Relaxed structures: WVO4

In WVO4, every V atom was replaced by Ti or Nb. Each began in the structure of WVO4, and the atoms and the lattice relaxed within its symmetry.

WTiO4 (I41md), relaxed in r2SCAN (VASP):
{"group": "I4_1md", "cell": {"a": 6.725, "c": 5.806}, "sites": [["O", "8b", 0, 0.2047, 0.9986], ["O", "8b", 0, 0.2078, 0.4887], ["Ti", "4a", 0, 0, 0.7569], ["W", "4a", 0, 0, 0.2504]]}

WTiO4 (I41md), relaxed in PBEsol (GPAW):
{"group": "I4_1md", "cell": {"a": 6.719, "c": 5.75}, "sites": [["O", "8b", 0, 0.2047, 0.9997], ["O", "8b", 0, 0.2081, 0.4886], ["Ti", "4a", 0, 0, 0.7555], ["W", "4a", 0, 0, 0.25]]}

WNbO4 (I41md), relaxed in PBEsol (GPAW):
{"group": "I4_1md", "cell": {"a": 6.905, "c": 5.691}, "sites": [["Nb", "4a", 0, 0, 0.735], ["O", "8b", 0, 0.2045, 0.0002], ["O", "8b", 0, 0.2213, 0.4886], ["W", "4a", 0, 0, 0.2694]]}

WNbO4 (I41md), held on the lattice of WVO4, relaxed in r2SCAN (VASP):
{"group": "I4_1md", "cell": {"a": 6.69, "c": 5.612}, "sites": [["Nb", "4a", 0, 0, 0.7326], ["O", "8b", 0, 0.2053, 0.0011], ["O", "8b", 0, 0.2217, 0.4885], ["W", "4a", 0, 0, 0.2702]]}

WNbO4 (I41md), held on the lattice of WVO4, relaxed in PBEsol (GPAW):
{"group": "I4_1md", "cell": {"a": 6.674, "c": 5.592}, "sites": [["Nb", "4a", 0, 0, 0.7348], ["O", "8b", 0, 0.2057, 0.0015], ["O", "8b", 0, 0.2211, 0.4873], ["W", "4a", 0, 0, 0.2695]]}
